Computed properties of SnZnO2 (I41/amd)

This crystal was modelled from MgZnO2 (I41/amd; itself made from MgO by substitution) by replacing Mg by Sn.

How was it computed?
We optimised the atoms and lattice with plane-wave r2SCAN in VASP, keeping the symmetry. We then ran LDA (GPAW) on the result. For comparison we relaxed it with PBEsol (VASP) and the machine-learned potential SevenNet-0.

Computing times, on virtual CPUs of a shared Intel Xeon server
Method | k-points | One run
r2SCAN (VASP) | 11×11×11 | not given
r2SCAN (GPAW) | 11×11×11 | 12 min on 8 CPUs
PBEsol (VASP) | 11×11×11 | not given
LDA (GPAW) | 11×11×11 | 12 min on 2 CPUs
SCAN (VASP) | 11×11×11 | not given
SevenNet-0 | n/a | under 1 s on 1 CPU
One run is the wall time to compute the 8-atom cell from scratch, at fixed geometry with those k-points, plus any analysis of its bands, orbitals and charges, which differs between methods.

A machine-learned potential finds that this structure, once disturbed, distorts and gains at least 222 meV per atom.

Where are the atoms?
The crystal is tetragonal (I41/amd). Its primitive cell in POSCAR format:
SnZnO2
1.0
-2.4324 2.4324 4.516
2.4324 -2.4324 4.516
2.4324 2.4324 -4.516
O Sn Zn
4 2 2
Direct
0.2161 0.2161 0
0.5339 0.0339 0.5
0.7839 0.7839 0
0.9661 0.4661 0.5
0.25 0.75 0.5
0.5 0.5 0
0 0 0
0.75 0.25 0.5

Zn has 6 O at 1.95 to 2.45 Å; Sn has 6 O at 2.45 to 2.56 Å.

What does the calculation predict?
Method | Band gap (eV) | Formation energy (eV/atom) | Volume per atom (Å³) | Highest TO phonon at Γ (cm⁻¹)
r2SCAN | 0.27 | −1.055 | 13.36 | n/a
PBEsol | 0.00 | −1.049 | 13.15 | 415
SevenNet-0 | n/a | −1.002 | 13.59 | 400
LDA | 0.11 | n/a | n/a | n/a

The r2SCAN gap is so narrow that the bands may be crossed or inverted.

What is known of its stability?
At 0 K, PBEsol finds it unstable, with imaginary vibration at the zone centre (down to 286i cm⁻¹).